Relaxed structures: TiV5

Films of TiV5 with (100) faces were cut to different thicknesses. Each has the bulk's composition, and bare surfaces. Indices refer to the conventional cell of the ordered crystal (Cmmm). On the cubic axes of the simpler crystal in which Ti and V aren't told apart, (100) is of the type {110}. The in-plane lattice was held at the bulk's, and all atoms relaxed.

TiV5 (Cmmm), relaxed in r2SCAN+D3(BJ)-ATM:
{"group": "Cmmm", "cell": {"a": 4.335, "b": 12.599, "c": 3.013}, "sites": [["Ti", "2a", 0, 0, 0], ["V", "2c", 0, 0.5, 0.5], ["V", "4i", 0, 0.3349, 0], ["V", "4j", 0, 0.1779, 0.5]]}

The (100) surface of TiV5 (Cmmm), 4.3 Å film, relaxed in r2SCAN+D3(BJ)-ATM:
12
Lattice="3.0127 0 0 0 12.5995 0 0 0 15.1532" pbc="T T F"
V 1.506 0 6.517
V 0 1.886 6.474
Ti 0 6.3 6.463
V 0 10.714 6.474
V 1.506 4.13 6.918
V 1.506 8.469 6.918
V 1.506 2.17 8.235
V 1.506 10.43 8.235
V 1.506 6.3 8.637
Ti 0 0 8.69
V 0 4.414 8.679
V 0 8.185 8.679

The (100) surface of TiV5 (Cmmm), 6.5 Å film, relaxed in r2SCAN:
18
Lattice="3.0244 0 0 0 12.6512 0 0 0 17.3064" pbc="T T F"
V 1.512 0 6.533
Ti 0 6.326 6.514
V 0 2.073 6.624
V 1.512 4.056 6.647
V 1.512 8.595 6.647
V 0 10.578 6.624
Ti 0 0 8.653
V 1.512 2.15 8.653
V 0 4.232 8.653
V 1.512 6.326 8.653
V 0 8.42 8.653
V 1.512 10.501 8.653
V 0 2.073 10.682
V 1.512 4.056 10.66
V 1.512 8.595 10.66
V 0 10.578 10.682
V 1.512 0 10.773
Ti 0 6.326 10.792

The (100) surface of TiV5 (Cmmm), 6.5 Å film, relaxed in PBEsol:
18
Lattice="2.9961 0 0 0 12.5691 0 0 0 17.3064" pbc="T T F"
Ti 0 6.285 6.517
V 1.498 0 6.551
V 0 2.066 6.625
V 0 10.503 6.625
V 1.498 4.044 6.657
V 1.498 8.525 6.657
Ti 0 0 8.653
V 1.498 2.133 8.653
V 0 4.192 8.653
V 1.498 6.285 8.653
V 0 8.377 8.653
V 1.498 10.436 8.653
V 1.498 4.044 10.65
V 1.498 8.525 10.65
V 0 2.066 10.681
V 0 10.503 10.681
V 1.498 0 10.755
Ti 0 6.285 10.789

The (100) surface of TiV5 (Cmmm), 6.5 Å film, relaxed in r2SCAN+D3(BJ)-ATM:
18
Lattice="3.0127 0 0 0 12.5995 0 0 0 17.3064" pbc="T T F"
V 1.506 0 6.534
Ti 0 6.3 6.514
V 0 2.069 6.622
V 1.506 4.04 6.64
V 1.506 8.559 6.64
V 0 10.531 6.622
Ti 0 0 8.653
V 1.506 2.144 8.653
V 0 4.215 8.653
V 1.506 6.3 8.653
V 0 8.385 8.653
V 1.506 10.456 8.653
V 0 2.069 10.684
V 1.506 4.04 10.666
V 1.506 8.559 10.666
V 0 10.531 10.684
V 1.506 0 10.772
Ti 0 6.3 10.793

The (100) surface of TiV5 (Cmmm), 8.6 Å film, relaxed in r2SCAN+D3(BJ)-ATM:
24
Lattice="3.0127 0 0 0 12.5995 0 0 0 19.4596" pbc="T T F"
Ti 0 6.3 6.403
V 1.506 0 6.69
V 0 1.989 6.719
V 1.506 3.953 6.652
V 1.506 8.646 6.652
V 0 10.611 6.719
V 1.506 6.3 8.432
V 0 4.215 8.575
V 0 8.385 8.575
V 1.506 2.162 8.741
V 1.506 10.437 8.741
Ti 0 0 8.838
Ti 0 6.3 10.622
V 1.506 4.137 10.718
V 1.506 8.462 10.718
V 0 2.085 10.885
V 0 10.515 10.885
V 1.506 0 11.027
V 0 4.311 12.741
V 0 8.288 12.741
V 1.506 2.346 12.807
V 1.506 6.3 12.769
V 1.506 10.253 12.807
Ti 0 0 13.057

The (100) surface of TiV5 (Cmmm), 10.8 Å film, relaxed in r2SCAN:
30
Lattice="3.0244 0 0 0 12.6512 0 0 0 21.6129" pbc="T T F"
V 1.512 0 6.543
Ti 0 6.326 6.461
V 0 2.063 6.648
V 0 10.588 6.648
V 1.512 4.019 6.653
V 1.512 8.632 6.653
Ti 0 0 8.646
V 0 4.258 8.638
V 1.512 6.326 8.556
V 0 8.393 8.638
V 1.512 2.203 8.696
V 1.512 10.449 8.696
V 1.512 0 10.806
V 0 2.091 10.806
V 1.512 4.088 10.806
Ti 0 6.326 10.806
V 1.512 8.563 10.806
V 0 10.56 10.806
V 1.512 2.203 12.917
V 1.512 10.449 12.917
Ti 0 0 12.967
V 0 4.258 12.975
V 0 8.393 12.975
V 1.512 6.326 13.057
V 0 2.063 14.964
V 1.512 4.019 14.96
V 1.512 8.632 14.96
V 0 10.588 14.964
V 1.512 0 15.07
Ti 0 6.326 15.152

The (100) surface of TiV5 (Cmmm), 10.8 Å film, relaxed in PBEsol:
30
Lattice="2.9961 0 0 0 12.5691 0 0 0 21.6129" pbc="T T F"
Ti 0 6.285 6.501
V 1.498 0 6.59
V 0 2.059 6.678
V 1.498 4.004 6.68
V 1.498 8.565 6.68
V 0 10.51 6.678
V 1.498 6.285 8.577
Ti 0 0 8.677
V 1.498 2.177 8.716
V 0 4.216 8.658
V 0 8.353 8.658
V 1.498 10.392 8.716
V 1.498 0 10.806
V 0 2.092 10.806
V 1.498 4.081 10.806
Ti 0 6.285 10.806
V 1.498 8.488 10.806
V 0 10.477 10.806
Ti 0 0 12.936
V 1.498 2.177 12.896
V 1.498 10.392 12.896
V 0 4.216 12.955
V 1.498 6.285 13.036
V 0 8.353 12.955
V 0 2.059 14.935
V 1.498 4.004 14.932
V 1.498 8.565 14.932
V 0 10.51 14.935
V 1.498 0 15.023
Ti 0 6.285 15.112

The (100) surface of TiV5 (Cmmm), 10.8 Å film, relaxed in r2SCAN+D3(BJ)-ATM:
30
Lattice="3.0127 0 0 0 12.5995 0 0 0 21.6129" pbc="T T F"
Ti 0 6.3 6.47
V 1.506 0 6.552
V 0 2.058 6.657
V 1.506 4.004 6.657
V 1.506 8.596 6.657
V 0 10.541 6.657
V 0 4.241 8.648
V 1.506 6.3 8.569
V 0 8.358 8.648
Ti 0 0 8.655
V 1.506 2.194 8.708
V 1.506 10.406 8.708
V 1.506 0 10.806
V 0 2.082 10.806
V 1.506 4.075 10.806
Ti 0 6.3 10.806
V 1.506 8.525 10.806
V 0 10.518 10.806
V 1.506 2.194 12.905
V 1.506 10.406 12.905
Ti 0 0 12.957
V 0 4.241 12.965
V 1.506 6.3 13.044
V 0 8.358 12.965
V 0 2.058 14.956
V 1.506 4.004 14.956
V 1.506 8.596 14.956
V 0 10.541 14.956
V 1.506 0 15.061
Ti 0 6.3 15.143
